Crystal record: Zn2HfO4 (C2/m)

The starting structure is a calculated one from the Alexandria database (agm003462821).

Method
Structure relaxed by r2SCAN in the program VASP. Also run on that structure: the hybrid HSE06 (VASP).

Computing times, on virtual CPUs of a shared Intel Xeon server
Method | k-points | One run
r2SCAN (VASP) | 8×8×5 | 3.7 min on 6 CPUs
revTPSS (VASP) | 8×8×5 | 13 min on 2 CPUs
SCAN+rVV10 (VASP) | 8×8×5 | 13 min on 2 CPUs
DD-RSH-CAM (VASP) | 5×5×3 | 11 min on 16 CPUs
HSE06 (VASP) | 5×5×3 | 7.6 min on 16 CPUs
HSE06+BSE (VASP) | 8×8×5 | 24 min on 16 CPUs
One run is the wall time to compute the 7-atom cell from scratch, at fixed geometry with those k-points, plus any analysis of its bands, orbitals and charges, which differs between methods. One run of DD-RSH-CAM (VASP) leaves out the run for its permittivity. The time of a method with +BSE in its name includes its semilocal bands and screening, but not the run whose gap it borrows.

A mobility here is the drift mobility that phonons alone allow, with no impurities, defects or alloy disorder; a Hall mobility can be 0.6 to 2 times that. It is from the Boltzmann equation at the r2SCAN geometry, with bands fitted to a separate HSE06 run and spin–orbit coupling added. The phonons and couplings are PBEsol's, as the program for them takes no meta-GGA. The phonons are adjusted to match the speeds of sound and zone-centre vibrations of r2SCAN (VASP), and PBEsol's permittivity is lowered by a rule tuned to measured ones. In tests with r2SCAN the mobility was 0.7 to 1.2 times the highest measured one for the purest crystals (Si, Ge, GaAs and InP). Across 33 crystals this ratio was typically 1.3, as it was with PBEsol, and between 0.8 and 5 in four cases out of five. A change of under about 10% can be numerical.

Properties
Property | Method and value
Band gap (eV) | r2SCAN gives 3.36, HSE06 gives 4.58
Formation energy (eV/atom) | r2SCAN gives −2.566
Volume per atom (Å³) | r2SCAN gives 12.66
Electron mobility at 300 K (mean over directions), in cm²/(V s) | r2SCAN gives 136

In r2SCAN the gap is direct; the valence edge is mainly O p and Zn d; the conduction edge is mainly Zn s and O s. The hybrid DD-RSH-CAM in the program VASP disagrees on the band gap, giving 5.99 eV. Excitons were added by the Bethe-Salpeter equation (HSE06+BSE, in VASP), on r2SCAN bands moved rigidly to the gap of HSE06. The equation's k-mesh and limited bands can put its refractive index 5% off, or 10% near the absorption edge. HSE06's gap is often 1 to 3 eV too narrow in a wide-gap crystal, and about 1 eV in a thin film, which puts the excitons too low by as much, and an index up to 15% too high. In HSE06+BSE, the mean refractive index at 589 nm is 2.01.

Stability
At 0 K, r2SCAN finds no imaginary vibration at the zone centre.

Structure
The crystal is monoclinic (C2/m). Its primitive cell in extended XYZ format, in Å:
7
Lattice="5.5 -1.6194 -0.0444 5.5 1.6194 -0.0444 -1.5386 0 4.9858" pbc="T T T"
O 1.015 0 1.818
O 8.446 0 3.079
O 4.356 0 0.614
O 5.105 0 4.283
Zn 3.055 0 1.986
Zn 6.407 0 2.911
Hf 0 0 0